Crystal record: Ba3Al2SnO9 (P-3m1)

This crystal was built from Sr3Al2SnO9 (P-3m1) by replacing Sr by Ba.

Structure relaxed by r2SCAN in the program VASP. Relaxed separately: the machine-learned potential MACE-MPA-0 and MS-B86bl (VASP).

Computing times, on virtual CPUs of a shared Intel Xeon server
Method | k-points | One run
r2SCAN (VASP) | 7×7×5 | 4.4 min on 4 CPUs
LAK (VASP) | 7×7×5 | 10 min on 2 CPUs
MS-B86bl (VASP) | 7×7×5 | 2.6 min on 8 CPUs
MACE-MPA-0 | n/a | under 1 s on 1 CPU
One run is the wall time to compute the 15-atom cell from scratch, at fixed geometry with those k-points, plus any analysis of its bands, orbitals and charges, which differs between methods.

MS-B86bl is a meta-GGA “made simple”, meant for molecules on metals. The density of states is a broadened average over interpolated bands, and can be 20% or more from the value at the Fermi level itself.

The crystal is trigonal (P-3m1). Its primitive cell in POSCAR format:
Ba3Al2SnO9
1.0
5.6383 0 0
-2.8191 4.8829 0
0 0 6.915
O Al Ba Sn
9 2 3 1
Direct
0.5 0 0
0 0.5 0
0.5 0.5 0
0.1726 0.8274 0.6751
0.8274 0.1726 0.3249
0.1726 0.3452 0.6751
0.8274 0.6548 0.3249
0.6548 0.8274 0.6751
0.3452 0.1726 0.3249
0.3333 0.6667 0.8387
0.6667 0.3333 0.1613
0 0 0
0.3333 0.6667 0.329
0.6667 0.3333 0.671
0 0 0.5

Formation energy (eV/atom): r2SCAN gives −2.679, MACE-MPA-0 gives −2.527, MS-B86bl gives −2.298
Volume per atom (Å³): r2SCAN gives 12.69, MACE-MPA-0 gives 13.12, MS-B86bl gives 12.97
Bulk modulus (GPa): MACE-MPA-0 gives 130
Density of states within 0.4 eV of E_F (states/eV per atom): r2SCAN gives 0.74, MS-B86bl gives 0.75

It has no band gap in r2SCAN, and the states at the Fermi level are mainly O p. The hybrid HSE06 in the program VASP has no result, as it failed a test of convergence.

At 0 K, MACE-MPA-0 finds no imaginary vibration at the zone centre.